Relaxed structures: RhCo3

The amount of Pd in RhCo3 was varied, by putting it in place of one Rh atom in cells of 36 and 16 atoms. In each cell the atoms and the lattice relaxed.

Pd substituting for Rh in RhCo3 (P-6m2), 11.1% Pd, spin-polarized, relaxed in PBEsol (VASP):
{"group": "P-6m2", "cell": {"a": 7.664, "c": 8.082}, "sites": [["Co", "1b", 0, 0, 0.5], ["Co", "1d", "1/3", "2/3", 0.5], ["Co", "1f", "2/3", "1/3", 0.5], ["Co", "6m", 0.3334, 0.0001, 0.5], ["Co", "6n", 0.2223, 0.4447, 0.2609], ["Co", "6n", 0.2238, 0.1119, 0.2621], ["Co", "6n", 0.5556, 0.1113, 0.2611], ["Pd", "1a", 0, 0, 0], ["Rh", "1c", "1/3", "2/3", 0], ["Rh", "1e", "2/3", "1/3", 0], ["Rh", "6l", 0.3347, 0.0001, 0]]}

Pd substituting for Rh in RhCo3 (P-6m2), 25% Pd, spin-polarized, relaxed in PBEsol (VASP):
{"group": "P-6m2", "cell": {"a": 5.111, "c": 8.086}, "sites": [["Co", "1b", 0, 0, 0.5], ["Co", "2h", "1/3", "2/3", 0.26], ["Co", "3k", 0.0001, 0.5001, 0.5], ["Co", "6n", 0.3349, 0.1675, 0.2626], ["Pd", "1a", 0, 0, 0], ["Rh", "3j", 0.5002, 0.0003, 0]]}
